Magnetic moments of FeRh4SnGe2 (Pbam)

The starting structure is that of Rh5Ge3 (Pbam), with the Rh on one of its sites replaced by Fe, and the Ge on one of its sites replaced by Sn.

Method
VASP relaxed the atoms and the lattice in PBE, with PBE PAW potentials (Fe_pv, Ge_d, Rh_pv, Sn_d), a 520 eV cutoff, Gaussian smearing of 0.1 eV and 5×3×7 k-points along the computed cell's own vectors. The spins are collinear and spin–orbit coupling is left out, so no moment has an orbital part. An atom's moment is the part within a sphere round it, so the atoms' moments needn't add up to the cell's. In a test, such moments on V to Ni lay typically 0.2 to 0.4 μB from measured ordered moments. In a test, a search of spin orders like the one below ended with antiparallel spins for three in four known antiferromagnets, and with parallel ones for seven in eight ferromagnets.

Computing times, on virtual CPUs of a shared server
Method | k-points | Work | Runs | Total CPU time
PBE (VASP) | 5×3×7 | 1 cell of 16 atoms, relaxed | 6 | 2.5 h
A total includes any relaxation, mostly from another method's geometry, and further runs for band edges, spin states, other properties or references, whose cells and meshes can differ.

A machine-learned potential finds that the relaxed structure, once disturbed, distorts and gains about 13 meV per atom or more. The PBE formation energy is against the pure elements, each relaxed by the same method, and has no fitted corrections. In a test on known compounds, such values lay typically 0.05 eV per atom from measured enthalpies, and over 0.18 in one case of ten. It doesn't show whether the crystal is stable against other compounds.

Structure
The crystal is orthorhombic, Pbam (No. 55), with a = 5.704 Å, b = 10.728 Å, c = 3.963 Å. These and the sites are of the conventional cell, and the computed one has 16 atoms.

Element | Site | Position | Spin moment in PBE (μB)
Fe | 2a | 0, 0, 0 | 2.71
Ge | 4h | 0.1719, 0.1598, 1/2 | −0.03
Rh | 4g | 0.4312, 0.2391, 0 | 0.01
Rh | 4h | 0.2498, 0.3998, 1/2 | 0.03
Sn | 2c | 0, 1/2, 0 | −0.04

Results
Net spin moment of the 16-atom cell: PBE gives 5.32 μB
Formation energy: PBE gives −0.258 eV/atom
Volume: PBE gives 15.16 Å³ per atom

In PBE the state given has parallel spins, and no gap or one of under 0.1 eV. Its spins started with sizes of 3 μB on Fe. The crystal was first relaxed from a start with parallel spins, and one other pattern of signs was then tried at that geometry. The first state is the one given. The other had antiparallel spins that cancel, and lay 30 meV per atom of Fe above it. An order that wasn't tried may lie lower. The relaxation kept the symmetry of the atoms and their starting spins. Any distortions of under 0.02 Å were then averaged out.